Relaxed structures: La2Pd3ZnGe4

One point defect at a time was put into La2Pd3ZnGe4: Pd vacancy (4-fold site); Zn interstitial. The perfect cell has 30 atoms. Its lattice was held, and the atoms relaxed.

La2Pd3ZnGe4 (P-4m2), relaxed in r2SCAN:
{"group": "P-4m2", "cell": {"a": 4.338, "c": 10.367}, "sites": [["Ge", "1c", 0.5, 0.5, 0.5], ["Ge", "1d", 0, 0, 0.5], ["Ge", "2g", 0, 0.5, 0.1346], ["La", "2g", 0, 0.5, 0.7481], ["Pd", "1a", 0, 0, 0], ["Pd", "2g", 0, 0.5, 0.3755], ["Zn", "1b", 0.5, 0.5, 0]]}

La2Pd3ZnGe4 (P-4m2), relaxed in PBEsol:
{"group": "P-4m2", "cell": {"a": 4.299, "c": 10.278}, "sites": [["Ge", "1c", 0.5, 0.5, 0.5], ["Ge", "1d", 0, 0, 0.5], ["Ge", "2g", 0, 0.5, 0.1347], ["La", "2g", 0, 0.5, 0.7482], ["Pd", "1a", 0, 0, 0], ["Pd", "2g", 0, 0.5, 0.3746], ["Zn", "1b", 0.5, 0.5, 0]]}

A neutral Pd vacancy (4-fold site) in La2Pd3ZnGe4 (P-4m2), 30-atom cell, relaxed in r2SCAN:
{"group": "C222", "cell": {"a": 6.135, "b": 18.404, "c": 10.367}, "sites": [["Ge", "2c", 0, 0.5, 0.5], ["Ge", "2d", 0, 0, 0.5], ["Ge", "4h", 0, 0.1651, 0.5], ["Ge", "4h", 0, 0.3358, 0.5], ["Ge", "4k", 0.25, 0.25, 0.1383], ["Ge", "8l", 0.2418, 0.4131, 0.8685], ["La", "4k", 0.25, 0.25, 0.7445], ["La", "8l", 0.2492, 0.0828, 0.2479], ["Pd", "4g", 0, 0.3284, 0], ["Pd", "4k", 0.25, 0.25, 0.3787], ["Pd", "8l", 0.2487, 0.0819, 0.6279], ["Zn", "2b", 0, 0.5, 0], ["Zn", "4g", 0, 0.1674, 0]]}

A neutral Pd vacancy (4-fold site) in La2Pd3ZnGe4 (P-4m2), 30-atom cell, relaxed in PBEsol:
{"group": "C222", "cell": {"a": 6.079, "b": 18.238, "c": 10.278}, "sites": [["Ge", "2c", 0, 0.5, 0.5], ["Ge", "2d", 0, 0, 0.5], ["Ge", "4h", 0, 0.165, 0.5], ["Ge", "4h", 0, 0.3359, 0.5], ["Ge", "4k", 0.25, 0.25, 0.1389], ["Ge", "8l", 0.2448, 0.4138, 0.8696], ["La", "4k", 0.25, 0.25, 0.7447], ["La", "8l", 0.2497, 0.417, 0.2484], ["Pd", "4g", 0, 0.3288, 0], ["Pd", "4k", 0.25, 0.25, 0.3783], ["Pd", "8l", 0.2487, 0.0819, 0.6294], ["Zn", "2b", 0, 0.5, 0], ["Zn", "4g", 0, 0.1683, 0]]}

A neutral Zn interstitial in La2Pd3ZnGe4 (P-4m2), 30-atom cell, relaxed in r2SCAN:
31
Lattice="4.3379 4.3379 0 -4.3379 8.6758 0 0 0 10.367" pbc="T T T"
Pd -0.099 4.469 0.005
Zn -2.106 6.501 0.012
Zn 2.108 6.516 0.013
Pd 0.092 8.518 0.015
Zn 1.053 2.28 0.215
Zn -1.026 10.719 0.213
Ge -2.171 4.342 1.44
Ge 2.157 4.304 1.376
Ge -2.162 8.714 1.378
La -0.002 6.507 2.635
La -0.095 2.153 2.865
La 0.091 10.865 2.87
Pd 2.142 4.317 3.864
Pd -2.145 8.699 3.865
Pd 2.168 8.676 3.924
Ge -0.001 0.004 5.164
Ge 2.166 2.17 5.164
Ge 0.007 4.381 5.177
Ge -2.104 6.54 5.175
Ge 2.103 6.475 5.176
Ge -0.009 8.635 5.176
Pd -0.022 2.165 6.347
Pd 0.02 10.853 6.341
Pd -0.001 6.508 6.483
La 2.115 4.251 7.749
La 2.167 8.675 7.686
La -2.11 8.767 7.748
Ge -0.316 2.116 8.727
Ge 0.322 10.911 8.718
Ge 0.001 6.499 8.909
Pd 4.334 4.338 10.342

A neutral Zn interstitial in La2Pd3ZnGe4 (P-4m2), 30-atom cell, relaxed in PBEsol:
31
Lattice="4.2987 4.2987 0 -4.2987 8.5973 0 0 0 10.2776" pbc="T T T"
Zn -2.081 6.435 0.021
Zn 2.083 6.464 0.024
Pd 0.099 8.438 0.005
Zn 1.055 2.256 0.215
Zn -1.002 10.624 0.223
Ge 2.135 4.272 1.361
Ge -2.146 8.627 1.361
Ge 2.145 8.602 1.44
La -0.004 6.448 2.618
La -0.094 2.135 2.831
La 0.089 10.766 2.845
Pd 2.125 4.279 3.821
Pd -2.129 8.62 3.822
Pd 2.147 8.598 3.891
Ge -0.002 0.006 5.117
Ge 2.144 2.151 5.115
Ge 0.008 4.335 5.133
Ge 2.092 6.416 5.131
Ge -2.093 6.482 5.132
Ge -0.012 8.561 5.132
Pd -0.018 2.144 6.303
Pd 0.014 10.757 6.295
Pd -0.002 6.448 6.425
La 2.145 8.597 7.612
La 2.094 4.205 7.686
La -2.086 8.698 7.688
Ge 0.337 10.816 8.644
Ge -0.33 2.103 8.657
Ge 0.003 6.435 8.824
Pd 4.29 4.305 10.242
Pd -0.111 4.418 10.271
